Crystal record: TlSbSe (Cm)

This crystal was derived from InSbSe (Cm) by replacing In by Tl.

How was it computed?
The geometry is from r2SCAN+rVV10 (VASP, 450 eV cutoff) under symmetry constraints. Single-point runs followed with the hybrid HSE06 (VASP) and LAK (VASP). Values from rev-vdW-DF2 (VASP) follow a separate relaxation.

Computing times, on virtual CPUs of a shared AMD EPYC server
Method | k-points | One run
r2SCAN+rVV10 (VASP) | 7×5×7 | 3.4 min on 6 CPUs
rev-vdW-DF2 (VASP) | 7×5×7 | 3.7 min on 1 CPU
LAK (VASP) | 7×5×7 | 5.6 min on 2 CPUs
TM (VASP) | 7×5×7 | 4.2 min on 2 CPUs
SCAN0 (VASP) | 4×3×4 | 5.7 min on 16 CPUs
HSE06 (VASP) | 4×3×4 | 5.5 min on 16 CPUs
One run is the wall time to compute the 6-atom cell from scratch, at fixed geometry with those k-points, plus any analysis of its bands, orbitals and charges, which differs between methods.

An atom moved by 1.3 Å as the cell relaxed, so its bonds may not be those that it was built with. Spin-orbit coupling is left out of the properties listed below, though the crystal holds Sb and Tl.

Where are the atoms?
Monoclinic, Cm (No. 8), with a = 14.761 Å, b = 4.308 Å, c = 6.486 Å, β = 110.9°
Se 2a (0.4187, 0, 0.674), 2a (0.8149, 0, 0.132)
Tl 2a (0.0540, 0, 0.943), 2a (0.4630, 0, 0.251)
Sb 2a (0.2351, 0, 0.495), 2a (0.6868, 0, 0.742)

What does the calculation predict?
Method | Band gap (eV) | Formation energy (eV/atom) | Volume per atom (Å³)
r2SCAN+rVV10 | 0.16 | −0.212 | 32.11
HSE06 | 0.35 | n/a | n/a
rev-vdW-DF2 | 0.00 | −0.156 | 32.18
LAK | 0.30 | n/a | n/a

SCAN0 typically makes a semiconductor's gap 0.7 eV too wide. The hybrid SCAN0 in the program VASP disagrees on the band gap, giving 0.92 eV.